Relaxed structures: Mo3S5Se

In Mo3S5Se, one Mo atom in 12 (site 2 of 3) was replaced by Ta or Bi. All runs used one cell of 36 atoms, in which the atoms and the lattice relaxed.

Ta substituting for Mo (site 2 of 3) in Mo3S5Se (P3m1), 1 in 12, relaxed in r2SCAN+rVV10:
{"group": "P3m1", "cell": {"a": 6.431, "c": 18.49}, "sites": [["Mo", "1b", "1/3", "2/3", 0.6623], ["Mo", "1c", "2/3", "1/3", 0.0079], ["Mo", "3d", 0.1667, 0.3334, 0.0079], ["Mo", "3d", 0.3334, 0.1667, 0.6624], ["Mo", "3d", 0.5002, 0.0005, 0.3336], ["S", "1a", 0, 0, 0.0902], ["S", "1b", "1/3", "2/3", 0.2511], ["S", "1b", "1/3", "2/3", 0.4161], ["S", "1c", "2/3", "1/3", 0.5791], ["S", "1c", "2/3", "1/3", 0.7457], ["S", "3d", 0.1666, 0.3332, 0.5789], ["S", "3d", 0.1667, 0.3334, 0.7457], ["S", "3d", 0.3369, 0.1684, 0.25], ["S", "3d", 0.3373, 0.1686, 0.4174], ["S", "3d", 0.5001, 0.0001, 0.0903], ["Se", "1a", 0, 0, 0.9159], ["Se", "3d", 0, 0.5, 0.9159], ["Ta", "1a", 0, 0, 0.3337]]}

Ta substituting for Mo (site 2 of 3) in Mo3S5Se (P3m1), 1 in 12, relaxed in rVV10:
{"group": "P3m1", "cell": {"a": 6.52, "c": 18.501}, "sites": [["Mo", "1b", "1/3", "2/3", 0.6625], ["Mo", "1c", "2/3", "1/3", 0.0078], ["Mo", "3d", 0.1667, 0.3334, 0.0078], ["Mo", "3d", 0.3334, 0.1667, 0.6626], ["Mo", "3d", 0.5002, 0.0004, 0.3338], ["S", "1a", 0, 0, 0.091], ["S", "1b", "1/3", "2/3", 0.2503], ["S", "1b", "1/3", "2/3", 0.4173], ["S", "1c", "2/3", "1/3", 0.5782], ["S", "1c", "2/3", "1/3", 0.7469], ["S", "3d", 0.1666, 0.3332, 0.5781], ["S", "3d", 0.1667, 0.3334, 0.7468], ["S", "3d", 0.3368, 0.1684, 0.2492], ["S", "3d", 0.3371, 0.1686, 0.4186], ["S", "3d", 0.5001, 0.0001, 0.0911], ["Se", "1a", 0, 0, 0.9141], ["Se", "3d", 0, 0.5, 0.9141], ["Ta", "1a", 0, 0, 0.3339]]}

Bi substituting for Mo (site 2 of 3) in Mo3S5Se (P3m1), 1 in 12, spin-polarized, relaxed in r2SCAN+rVV10:
{"group": "P3m1", "cell": {"a": 6.529, "c": 18.602}, "sites": [["Bi", "1a", 0, 0, 0.333], ["Mo", "1b", "1/3", "2/3", 0.6644], ["Mo", "1c", "2/3", "1/3", 0.0058], ["Mo", "3d", 0.1667, 0.3333, 0.0057], ["Mo", "3d", 0.3333, 0.1666, 0.6644], ["Mo", "3d", 0.505, 0.0101, 0.3338], ["S", "1a", 0, 0, 0.0871], ["S", "1b", "1/3", "2/3", 0.2539], ["S", "1b", "1/3", "2/3", 0.4138], ["S", "1c", "2/3", "1/3", 0.5825], ["S", "1c", "2/3", "1/3", 0.7466], ["S", "3d", 0, 0.5, 0.087], ["S", "3d", 0.1667, 0.3334, 0.5821], ["S", "3d", 0.1667, 0.3334, 0.7465], ["S", "3d", 0.3616, 0.1808, 0.4203], ["S", "3d", 0.3632, 0.1816, 0.2468], ["Se", "1a", 0, 0, 0.9152], ["Se", "3d", 0.5, 0, 0.9152]]}

Bi substituting for Mo (site 2 of 3) in Mo3S5Se (P3m1), 1 in 12, spin-polarized, relaxed in rVV10 (doubtful):
{"group": "P3m1", "cell": {"a": 6.632, "c": 18.486}, "sites": [["Bi", "1a", 0, 0, 0.3326], ["Mo", "1b", "1/3", "2/3", 0.664], ["Mo", "1c", "2/3", "1/3", 0.0062], ["Mo", "3d", 0.1666, 0.3333, 0.0061], ["Mo", "3d", 0.3333, 0.1666, 0.6642], ["Mo", "3d", 0.5043, 0.0085, 0.3341], ["S", "1a", 0, 0, 0.0888], ["S", "1b", "1/3", "2/3", 0.2523], ["S", "1b", "1/3", "2/3", 0.4161], ["S", "1c", "2/3", "1/3", 0.5808], ["S", "1c", "2/3", "1/3", 0.7478], ["S", "3d", 0.0002, 0.5001, 0.0886], ["S", "3d", 0.1666, 0.3332, 0.5804], ["S", "3d", 0.1667, 0.3335, 0.7476], ["S", "3d", 0.3628, 0.1814, 0.4218], ["S", "3d", 0.3656, 0.1828, 0.2456], ["Se", "1a", 0, 0, 0.9134], ["Se", "3d", 0.5, 0, 0.9134]]}
